Computed properties of Hg4Zn2Se3Te2S (Cm)

Hg4Zn2Se3Te2S was modelled from Hg4Zn2Se3Te3 (P3m1; itself made from HgTe by substitution) by replacing 33.3% of the Te by S in an ordered pattern.

Method
We optimised the atoms and lattice with plane-wave r2SCAN in VASP, keeping the symmetry. For comparison we relaxed it with PBEsol (VASP).

Computing times, on virtual CPUs of a shared Intel Xeon server
Method | k-points | One run
r2SCAN (VASP) | 5×5×5 | 14 min on 16 CPUs
PBEsol (VASP) | 5×5×5 | 5.6 min on 12 CPUs
HSE06 (VASP) | 3×3×3 | 61 min on 16 CPUs
One run is the wall time to compute the 24-atom cell from scratch, at fixed geometry with those k-points, plus any analysis of its bands, orbitals and charges, which differs between methods.

The formation energy's elemental references include the S8 molecule.

Structure
The crystal is monoclinic (Cm). Its primitive cell in extended XYZ format, in Å:
24
Lattice="-2.1552 3.7329 0 -6.4434 -3.7201 0.0202 2.0943 3.6977 21.3246" pbc="T T T"
Zn 0.111 2.553 14.033
Zn -4.48 2.391 13.963
Zn -2.164 3.728 10.928
Zn -4.342 -0.018 10.809
Se -2.153 3.734 18.343
Se -4.409 -0.057 18.473
Se 0.002 2.49 11.593
Se -4.358 2.461 11.498
Se -2.117 3.755 8.494
Se -4.383 -0.042 8.366
S -0.021 4.965 14.692
S -6.518 1.214 4.737
Te -2.186 1.227 14.74
Te -2.145 1.25 4.848
Te -6.353 -1.18 0.922
Te -4.342 2.47 0.999
Hg -4.374 -0.037 21.164
Hg -2.099 3.765 20.925
Hg 0.009 4.982 17.276
Hg -2.268 1.179 17.531
Hg -6.471 1.241 7.277
Hg -2.177 1.232 7.659
Hg -6.382 -1.196 3.717
Hg -4.455 2.405 3.818

Properties
Formation energy (eV/atom): r2SCAN gives −0.358, PBEsol gives −0.277
Volume per atom (Å³): r2SCAN gives 28.51, PBEsol gives 27.89

It has no band gap in r2SCAN.

Stability
At 0 K, the machine-learned potential PET-MAD-S 1.6 finds a vibration that is very soft or unstable. Its r2SCAN energy of mixing from Hg4Zn2Se3Te3 and Hg4Zn2Se3S3 in the P3m1 structure is +6 meV/atom.